Relaxed structures: Cd3PI3

In Cd3PI3, every Cd atom was replaced by Mg, Ca or Zn. Each began in the structure of Cd3PI3, and the atoms and the lattice relaxed within its symmetry.

Cd3PI3 (Pm), relaxed in r2SCAN (our DFT code):
{"group": "Pm", "cell": {"a": 7.382, "b": 4.472, "c": 7.777, "beta": 90.13}, "sites": [["Cd", "1a", 0.0075, 0, 0.0064], ["Cd", "1a", 0.5459, 0, 0.2613], ["Cd", "1b", 0.9685, 0.5, 0.4166], ["I", "1a", 0.3816, 0, 0.9336], ["I", "1b", 0.3766, 0.5, 0.4494], ["I", "1b", 0.8738, 0.5, 0.7944], ["P", "1a", 0.8803, 0, 0.3013]]}

Cd3PI3 (Pm), relaxed in LDA (GPAW):
{"group": "Pm", "cell": {"a": 7.135, "b": 4.354, "c": 7.479, "beta": 90.36}, "sites": [["Cd", "1a", 0.0074, 0, 0.0006], ["Cd", "1a", 0.5432, 0, 0.2618], ["Cd", "1b", 0.9753, 0.5, 0.421], ["I", "1a", 0.3849, 0, 0.9232], ["I", "1b", 0.3814, 0.5, 0.46], ["I", "1b", 0.8587, 0.5, 0.794], ["P", "1a", 0.8831, 0, 0.3025]]}

Cd3PI3 (Pm), relaxed in WC (SIESTA):
{"group": "Pm", "cell": {"a": 7.285, "b": 4.436, "c": 7.677, "beta": 90.18}, "sites": [["Cd", "1a", 0.0072, 0, 0.0064], ["Cd", "1a", 0.5441, 0, 0.2577], ["Cd", "1b", 0.9738, 0.5, 0.4193], ["I", "1a", 0.3837, 0, 0.9239], ["I", "1b", 0.3809, 0.5, 0.4563], ["I", "1b", 0.8636, 0.5, 0.7952], ["P", "1a", 0.8809, 0, 0.3041]]}

Mg3PI3 (Pm), relaxed in PBEsol (our DFT code):
{"group": "Pm", "cell": {"a": 7.125, "b": 4.368, "c": 7.609, "beta": 90.11}, "sites": [["I", "1a", 0.3825, 0, 0.9392], ["I", "1b", 0.3815, 0.5, 0.4596], ["I", "1b", 0.8721, 0.5, 0.7875], ["Mg", "1a", 0.0005, 0, 0.9966], ["Mg", "1a", 0.5408, 0, 0.2691], ["Mg", "1b", 0.9746, 0.5, 0.4148], ["P", "1a", 0.8821, 0, 0.2962]]}

Mg3PI3 (Pm), relaxed in LDA (GPAW):
{"group": "Pm", "cell": {"a": 7.006, "b": 4.314, "c": 7.46, "beta": 90.17}, "sites": [["I", "1a", 0.3846, 0, 0.9337], ["I", "1b", 0.3837, 0.5, 0.4651], ["I", "1b", 0.8647, 0.5, 0.7873], ["Mg", "1a", 0.0006, 0, 0.9938], ["Mg", "1a", 0.54, 0, 0.2695], ["Mg", "1b", 0.9768, 0.5, 0.4169], ["P", "1a", 0.8836, 0, 0.2967]]}

Mg3PI3 (Pm), relaxed in WC (SIESTA):
{"group": "Pm", "cell": {"a": 7.158, "b": 4.392, "c": 7.667, "beta": 90.15}, "sites": [["I", "1a", 0.3834, 0, 0.9358], ["I", "1b", 0.3841, 0.5, 0.4643], ["I", "1b", 0.8668, 0.5, 0.7871], ["Mg", "1a", 0.0001, 0, 0.9968], ["Mg", "1a", 0.5401, 0, 0.2675], ["Mg", "1b", 0.977, 0.5, 0.4149], ["P", "1a", 0.8825, 0, 0.2966]]}

Ca3PI3 (Pmm2), relaxed in PBEsol (our DFT code):
{"group": "Pmm2", "cell": {"a": 4.937, "b": 6.039, "c": 9.043}, "sites": [["Ca", "1a", 0, 0, 0.7219], ["Ca", "1b", 0, 0.5, 0.0196], ["Ca", "1d", 0.5, 0.5, 0.5807], ["I", "1a", 0, 0, 0.0584], ["I", "1c", 0.5, 0, 0.5118], ["I", "1d", 0.5, 0.5, 0.2255], ["P", "1b", 0, 0.5, 0.7191]]}

Ca3PI3 (Pmm2), relaxed in LDA (GPAW):
{"group": "Pmm2", "cell": {"a": 4.881, "b": 5.962, "c": 8.873}, "sites": [["Ca", "1a", 0, 0, 0.7216], ["Ca", "1b", 0, 0.5, 0.0212], ["Ca", "1d", 0.5, 0.5, 0.5789], ["I", "1a", 0, 0, 0.0626], ["I", "1c", 0.5, 0, 0.5091], ["I", "1d", 0.5, 0.5, 0.2254], ["P", "1b", 0, 0.5, 0.7182]]}

Ca3PI3 (Pmm2), relaxed in WC (SIESTA):
{"group": "Pmm2", "cell": {"a": 4.885, "b": 6.061, "c": 9.182}, "sites": [["Ca", "1a", 0, 0, 0.7237], ["Ca", "1b", 0, 0.5, 0.0182], ["Ca", "1d", 0.5, 0.5, 0.5803], ["I", "1a", 0, 0, 0.0552], ["I", "1c", 0.5, 0, 0.5104], ["I", "1d", 0.5, 0.5, 0.2271], ["P", "1b", 0, 0.5, 0.722]]}

Zn3PI3 (Pm), relaxed in PBEsol (our DFT code):
{"group": "Pm", "cell": {"a": 6.833, "b": 4.103, "c": 7.226, "beta": 90.08}, "sites": [["I", "1a", 0.3802, 0, 0.943], ["I", "1b", 0.3771, 0.5, 0.4556], ["I", "1b", 0.8739, 0.5, 0.789], ["P", "1a", 0.8794, 0, 0.2961], ["Zn", "1a", 0.0037, 0, 0.0031], ["Zn", "1a", 0.5456, 0, 0.2671], ["Zn", "1b", 0.9742, 0.5, 0.4092]]}

Zn3PI3 (Pm), relaxed in LDA (GPAW):
{"group": "Pm", "cell": {"a": 6.733, "b": 4.049, "c": 7.098, "beta": 90.11}, "sites": [["I", "1a", 0.3815, 0, 0.9398], ["I", "1b", 0.3779, 0.5, 0.4587], ["I", "1b", 0.8693, 0.5, 0.7882], ["P", "1a", 0.8804, 0, 0.2963], ["Zn", "1a", 0.0037, 0, 0.0011], ["Zn", "1a", 0.5455, 0, 0.268], ["Zn", "1b", 0.9757, 0.5, 0.4109]]}

Zn3PI3 (Pm), relaxed in WC (SIESTA):
{"group": "Pm", "cell": {"a": 6.882, "b": 4.132, "c": 7.298, "beta": 90.03}, "sites": [["I", "1a", 0.3811, 0, 0.9376], ["I", "1b", 0.3792, 0.5, 0.4584], ["I", "1b", 0.87, 0.5, 0.7898], ["P", "1a", 0.8789, 0, 0.2988], ["Zn", "1a", 0.0032, 0, 0.0072], ["Zn", "1a", 0.5457, 0, 0.2628], ["Zn", "1b", 0.9761, 0.5, 0.4085]]}

Ca3PI3 (Pm), held on the lattice of Cd3PI3, relaxed in r2SCAN (our DFT code):
{"group": "Pm", "cell": {"a": 7.382, "b": 4.472, "c": 7.776, "beta": 90.12}, "sites": [["Ca", "1a", 0.083, 0, 0.1093], ["Ca", "1a", 0.607, 0, 0.1425], ["Ca", "1b", 0.9936, 0.5, 0.5423], ["I", "1a", 0.3199, 0, 0.7862], ["I", "1b", 0.3444, 0.5, 0.2824], ["I", "1b", 0.8208, 0.5, 0.9189], ["P", "1a", 0.8655, 0, 0.3814]]}

Ca3PI3 (Pm), held on the lattice of Cd3PI3, relaxed in PBEsol (our DFT code):
{"group": "Pm", "cell": {"a": 7.274, "b": 4.419, "c": 7.653, "beta": 90.13}, "sites": [["Ca", "1a", 0.0826, 0, 0.1083], ["Ca", "1a", 0.6061, 0, 0.1418], ["Ca", "1b", 0.9994, 0.5, 0.5457], ["I", "1a", 0.3182, 0, 0.7815], ["I", "1b", 0.3439, 0.5, 0.2828], ["I", "1b", 0.8184, 0.5, 0.9188], ["P", "1a", 0.8654, 0, 0.384]]}

Ca3PI3 (Pm), held on the lattice of Cd3PI3, relaxed in LDA (GPAW):
{"group": "Pm", "cell": {"a": 7.134, "b": 4.354, "c": 7.479, "beta": 90.37}, "sites": [["Ca", "1a", 0.0804, 0, 0.1075], ["Ca", "1a", 0.6042, 0, 0.1406], ["Ca", "1b", 0.0092, 0.5, 0.5517], ["I", "1a", 0.3181, 0, 0.7746], ["I", "1b", 0.3437, 0.5, 0.2826], ["I", "1b", 0.8139, 0.5, 0.9167], ["P", "1a", 0.8646, 0, 0.3893]]}

Ca3PI3 (Pm), held on the lattice of Cd3PI3, relaxed in WC (SIESTA):
{"group": "Pm", "cell": {"a": 7.285, "b": 4.437, "c": 7.676, "beta": 90.16}, "sites": [["Ca", "1a", 0.0827, 0, 0.1095], ["Ca", "1a", 0.6063, 0, 0.1412], ["Ca", "1b", 0.9997, 0.5, 0.5454], ["I", "1a", 0.3171, 0, 0.7809], ["I", "1b", 0.345, 0.5, 0.2838], ["I", "1b", 0.8186, 0.5, 0.9182], ["P", "1a", 0.8648, 0, 0.384]]}
